Li4Sr4As3P (Pm)

Li4Sr4As3P was derived from LiSrAs (Pnma) by replacing 25% of the As by P in an ordered pattern.

Structure relaxed by PBEsol in the program VASP. Also run on that structure: G0W0@HSE06 (VASP). Relaxed separately: the machine-learned potential PET-OMAD-S.

Computing times, on virtual CPUs of a shared Intel Xeon server
Method | k-points | One run
PBEsol (VASP) | 3×5×3 | 2.3 min on 1 CPU
mTASK (VASP) | 3×5×3 | 25 min on 1 CPU
B3LYP (VASP) | 2×3×2 | 2.4 min on 6 CPUs
HSE06 (VASP) | 2×3×2 | 2.3 min on 6 CPUs
G0W0@HSE06 (VASP) | 2×3×2 | 28 min on 16 CPUs
evGW@r2SCAN (VASP) | 2×3×2 | 10 min on 16 CPUs
PET-OMAD-S | n/a | under 1 s on 1 CPU
One run is the wall time to compute the 12-atom cell from scratch, at fixed geometry with those k-points, plus any analysis of its bands, orbitals and charges, which differs between methods.

The G0W0@HSE06 gap is rough, as its basis and k-mesh aren't fully converged. The formation energy's elemental references include orthorhombic P.

The crystal is monoclinic (Pm). Its primitive cell in POSCAR format:
Li4Sr4As3P
1.0
-0.0094 0 -7.5087
0 4.4561 0
7.9581 0 0.0102
Li P As Sr
4 1 3 4
Direct
0.6553 0.25 0.5745
0.3464 0.75 0.4288
0.8452 0.75 0.0676
0.1489 0.25 0.9283
0.7779 0.25 0.9041
0.2221 0.75 0.095
0.7224 0.75 0.4041
0.2775 0.25 0.5973
0.5099 0.25 0.1996
0.4957 0.75 0.7982
0.9911 0.75 0.7059
0.0075 0.25 0.2966

Property | Method and value
Band gap (eV) | PBEsol gives 1.00, G0W0@HSE06 gives 2.10
Formation energy (eV/atom) | PBEsol gives −1.031, PET-OMAD-S gives −1.035
Volume per atom (Å³) | PBEsol gives 22.19, PET-OMAD-S gives 22.12
Bulk modulus (GPa) | PBEsol gives 43, PET-OMAD-S gives 40
Harmonic-mean electron mass (m_e) | PBEsol gives 0.478
Harmonic-mean hole mass (m_e) | PBEsol gives 0.30

In PBEsol the gap is direct; the valence edge is mainly As p and P p; the conduction edge is mainly Sr d. evGW@r2SCAN tends to overestimate gaps. The self-consistent evGW@r2SCAN in the program VASP gives a band gap of 2.08 eV.

At 0 K, PBEsol finds no imaginary vibration at the zone centre.